Crystal record: Pb3ZnS2Te2 (P4/mmm)

Pb3ZnS2Te2 was modelled from Pb3SnS2Te2 (P4/mmm; itself made from Pb3SnTe4 by substitution) by replacing Sn by Hg, then replacing Hg by Zn.

Structure relaxed by PBE in the program VASP. Relaxed separately: the machine-learned potential MACE-MPA-0.

Computing times, on virtual CPUs of a shared server
Method | k-points | One run
PBE (VASP) | 9×9×3 | 4.4 min on 1 CPU
revTPSS (VASP) | 9×9×3 | 7.9 min on 2 CPUs
MACE-MPA-0 | n/a | under 1 s on 1 CPU
One run is the wall time to compute the 8-atom cell from scratch, at fixed geometry with those k-points, plus any analysis of its bands, orbitals and charges, which differs between methods.

A machine-learned potential finds that this structure, once disturbed, distorts and gains at least 117 meV per atom. The density of states is a broadened average over interpolated bands, and can be 20% or more from the value at the Fermi level itself. The formation energy's elemental references include the S8 molecule.

Formation energy (eV/atom): PBE gives −0.286, MACE-MPA-0 gives −0.321
Volume per atom (Å³): PBE gives 29.21, MACE-MPA-0 gives 29.63
Density of states at E_F (states/eV per atom): PBE gives 0.26

It has no band gap in PBE, and the states at the Fermi level are mainly Te p and S p.

At 0 K, MACE-MPA-0 finds it unstable, with imaginary vibration at the zone centre (down to 88i cm⁻¹).

The crystal is tetragonal (P4/mmm). Its primitive cell in JSON:
{"lattice_angstrom": [[4.2894, 0.0, 0.0], [0.0, 4.2894, 0.0], [0.0, 0.0, 12.6992]], "species": ["S", "S", "Zn", "Te", "Te", "Pb", "Pb", "Pb"], "fractional": [[0.0, 0.0, 0.2522], [0.0, 0.0, 0.7478], [0.0, 0.0, 0.0], [0.5, 0.5, 0.0], [0.5, 0.5, 0.5], [0.5, 0.5, 0.7531], [0.0, 0.0, 0.5], [0.5, 0.5, 0.2469]]}